CrAl2 (Pnma)

The starting structure is a calculated one from the Alexandria database (agm003212247).

Method
VASP relaxed the cell in r2SCAN, with PBE PAW potentials (Al, Cr), a 450 eV cutoff, Gaussian smearing of 0.1 eV. That geometry also served for LDA (Quantum ESPRESSO). A copy was also relaxed with PBEsol (VASP) and SOGGA (VASP).

Computing times, on virtual CPUs of a shared Intel Xeon server
Method | k-points | One run
r2SCAN (VASP) | 6×8×4 | not given
r2SCAN (GPAW) | 6×8×4 | 4.9 min on 8 CPUs
PBEsol (VASP) | 6×8×4 | not given
LDA (Quantum ESPRESSO) | 6×8×4 | not given
SOGGA (VASP) | 6×8×4 | not given
r2SCAN+SOC (VASP) | 6×8×4 | not given
LAK (VASP) | 6×8×4 | not given
One run is the wall time to compute the 12-atom cell from scratch, at fixed geometry with those k-points, plus any analysis of its bands, orbitals and charges, which differs between methods.

r2SCAN tends to overstate a metal's moments. SOGGA is a GGA for solids, which keeps the gradient expansion to second order. The density of states is a broadened average over interpolated bands, and can be 20% or more from the value at the Fermi level itself. The spins were started parallel.

Structure
The crystal is orthorhombic (Pnma). Its primitive cell in fractional coordinates:
a, b, c = 5.238, 3.931, 8.215 Å; α, β, γ = 90°, 90°, 90°
Al 0.6209 0.25 0.2779
Al 0.3791 0.75 0.7221
Al 0.8791 0.75 0.7779
Al 0.1209 0.25 0.2221
Al 0.6433 0.25 0.9373
Al 0.3567 0.75 0.0627
Al 0.8567 0.75 0.4373
Al 0.1433 0.25 0.5627
Cr 0.6391 0.25 0.6142
Cr 0.3609 0.75 0.3858
Cr 0.8609 0.75 0.1142
Cr 0.1391 0.25 0.8858

Properties
Property | r2SCAN | PBEsol | LDA | SOGGA
Formation energy (eV/atom) | −0.108 | −0.079 | n/a | −0.069
Spin moment per atom (μB) | 0.62 | 0.50 | 0.49 | 0.50
Volume per atom (Å³) | 14.09 | 13.82 | n/a | 13.76
Density of states within 0.4 eV of E_F (states/eV per atom) | 0.46 | 0.56 | 0.65 | 0.55

It has no band gap in r2SCAN, and the states at the Fermi level are mainly Cr d.

Stability
In r2SCAN an antiparallel order lies 148 meV per Cr atom lower.